Computed properties of KAgH2O2 (Pma2)

This crystal was built from NaAgH2O2 (Pma2; itself made from NaOH by substitution) by replacing Na by K.

PBEsol: plane-wave DFT (VASP), gave the structure
HSE06@PBE: hybrid DFT (GPAW), at the PBEsol geometry
SevenNet-0: machine-learned potential, relaxed for itself

Computing times, on virtual CPUs of a shared server
Method | k-points | One run
PBEsol (VASP) | 4×3×7 | not given
LAK (VASP) | 4×3×7 | not given
HSE06@PBE (GPAW) | 2×2×4 | 1.7 min on 4 CPUs
SevenNet-0 | n/a | under 1 s on 1 CPU
One run is the wall time to compute the 12-atom cell from scratch, at fixed geometry with those k-points, plus any analysis of its bands, orbitals and charges, which differs between methods.

A machine-learned potential finds that this structure, once disturbed, distorts and gains at least 49 meV per atom.

Property | Method and value
Band gap (eV) | PBEsol gives 1.19, HSE06@PBE gives 2.75
Formation energy (eV/atom) | PBEsol gives −0.928, SevenNet-0 gives −0.933
Volume per atom (Å³) | PBEsol gives 11.91, SevenNet-0 gives 13.66
Bulk modulus (GPa) | SevenNet-0 gives 25
Harmonic-mean electron mass (m_e) | PBEsol gives 0.537
Harmonic-mean hole mass (m_e) | PBEsol gives 1.39

In PBEsol the gap is indirect; the valence edge is mainly Ag d and O p. Local-orbital LDA in the program SIESTA disagrees on the volume per atom, giving 10.74 Å³.

At 0 K, SevenNet-0 finds a vibration that is very soft or unstable.

The crystal is orthorhombic (Pma2). Its primitive cell in extended XYZ format, in Å:
12
Lattice="0 -6.9905 0 0 0 6.6163 -3.0906 0 0" pbc="T T T"
H -1.437 -5.243 1.107
H -1.399 -1.748 1.376
H -1.437 -1.748 5.509
H -1.399 -5.243 5.24
O -0.466 -5.243 1.289
O -2.286 -1.748 1.808
O -0.466 -1.748 5.328
O -2.286 -5.243 4.809
K -0.639 -3.495 3.308
K -0.639 0 3.308
Ag -3.045 0 0
Ag -3.045 -3.495 0